Relaxed structures: Mn2RhGa

In Mn2RhGa, one Ga atom in 8 was replaced by Ge or Sn. All runs used one cell of 32 atoms, in which the atoms and the lattice relaxed.

Mn2RhGa (F-43m), spin-polarized, not the ground state, relaxed in PBEsol:
{"group": "F-43m", "cell": {"a": 5.955}, "sites": [["Ga", "4c", 0.25, 0.25, 0.25], ["Mn", "4a", 0, 0, 0], ["Mn", "4d", 0.25, 0.25, 0.75], ["Rh", "4b", 0, 0, 0.5]]}

Mn2RhGa (F-43m), spin-polarized, not the ground state, relaxed in r2SCAN:
{"group": "F-43m", "cell": {"a": 6.095}, "sites": [["Ga", "4c", 0.25, 0.25, 0.25], ["Mn", "4a", 0, 0, 0], ["Mn", "4d", 0.25, 0.25, 0.75], ["Rh", "4b", 0, 0, 0.5]]}

Ge substituting for Ga in Mn2RhGa (F-43m), 1 in 8, spin-polarized, not the ground state, relaxed in PBEsol (doubtful):
{"group": "F-43m", "cell": {"a": 11.693}, "sites": [["Ga", "4b", 0, 0, 0.5], ["Ga", "24g", 0.0003, 0.25, 0.25], ["Ge", "4a", 0, 0, 0], ["Mn", "4c", 0.25, 0.25, 0.25], ["Mn", "4d", 0.25, 0.25, 0.75], ["Mn", "16e", 0.1242, 0.1242, 0.1242], ["Mn", "16e", 0.1251, 0.1251, 0.6251], ["Mn", "24f", 0, 0, 0.251], ["Rh", "16e", 0.1244, 0.1244, 0.8756], ["Rh", "16e", 0.1252, 0.1252, 0.3748]]}

Ge substituting for Ga in Mn2RhGa (F-43m), 1 in 8, spin-polarized, not the ground state, relaxed in r2SCAN (doubtful):
{"group": "F-43m", "cell": {"a": 12.203}, "sites": [["Ga", "4b", 0, 0, 0.5], ["Ga", "24g", 0, 0.25, 0.75], ["Ge", "4a", 0, 0, 0], ["Mn", "4c", 0.25, 0.25, 0.25], ["Mn", "4d", 0.25, 0.25, 0.75], ["Mn", "16e", 0.1251, 0.1251, 0.6251], ["Mn", "16e", 0.1253, 0.1253, 0.1253], ["Mn", "24f", 0, 0, 0.2513], ["Rh", "16e", 0.1236, 0.1236, 0.8764], ["Rh", "16e", 0.125, 0.125, 0.375]]}

Sn substituting for Ga in Mn2RhGa (F-43m), 1 in 8, spin-polarized, not the ground state, relaxed in PBEsol:
{"group": "F-43m", "cell": {"a": 11.934}, "sites": [["Ga", "4b", 0, 0, 0.5], ["Ga", "24g", 0.0004, 0.25, 0.25], ["Mn", "4c", 0.25, 0.25, 0.25], ["Mn", "4d", 0.25, 0.25, 0.75], ["Mn", "16e", 0.1248, 0.1248, 0.6248], ["Mn", "16e", 0.1321, 0.1321, 0.1321], ["Mn", "24f", 0, 0, 0.2491], ["Rh", "16e", 0.1249, 0.1249, 0.3751], ["Rh", "16e", 0.1285, 0.1285, 0.8715], ["Sn", "4a", 0, 0, 0]]}

Sn substituting for Ga in Mn2RhGa (F-43m), 1 in 8, spin-polarized, not the ground state, relaxed in r2SCAN (doubtful):
{"group": "F-43m", "cell": {"a": 12.261}, "sites": [["Ga", "4b", 0, 0, 0.5], ["Ga", "24g", 0.0008, 0.25, 0.75], ["Mn", "4c", 0.25, 0.25, 0.25], ["Mn", "4d", 0.25, 0.25, 0.75], ["Mn", "16e", 0.1249, 0.1249, 0.6249], ["Mn", "16e", 0.1291, 0.1291, 0.1291], ["Mn", "24f", 0, 0, 0.2505], ["Rh", "16e", 0.1253, 0.1253, 0.3747], ["Rh", "16e", 0.1274, 0.1274, 0.8726], ["Sn", "4a", 0, 0, 0]]}
